Relaxed structures: Pt2Ni3

In Pt2Ni3, every Ni atom was replaced by Fe, Cu or Ru. Each began in the structure of Pt2Ni3, and the atoms and the lattice relaxed within its symmetry.

Pt2Ni3 (I4/mmm), spin-polarized, relaxed in PBE (Quantum ESPRESSO):
{"group": "I4/mmm", "cell": {"a": 2.698, "c": 17.734}, "sites": [["Ni", "2a", 0, 0, 0], ["Ni", "4e", 0, 0, 0.4116], ["Pt", "4e", 0, 0, 0.1904]]}

Pt2Fe3 (I4/mmm), spin-polarized, relaxed in PBE (Quantum ESPRESSO):
{"group": "I4/mmm", "cell": {"a": 2.877, "c": 16.297}, "sites": [["Fe", "2a", 0, 0, 0], ["Fe", "4e", 0, 0, 0.4126], ["Pt", "4e", 0, 0, 0.1867]]}

Pt2Ru3 (I4/mmm), held on the lattice of Pt2Ni3, relaxed in PBE (Quantum ESPRESSO):
{"group": "I4/mmm", "cell": {"a": 2.698, "c": 17.724}, "sites": [["Pt", "4e", 0, 0, 0.1967], ["Ru", "2a", 0, 0, 0], ["Ru", "4e", 0, 0, 0.4036]]}
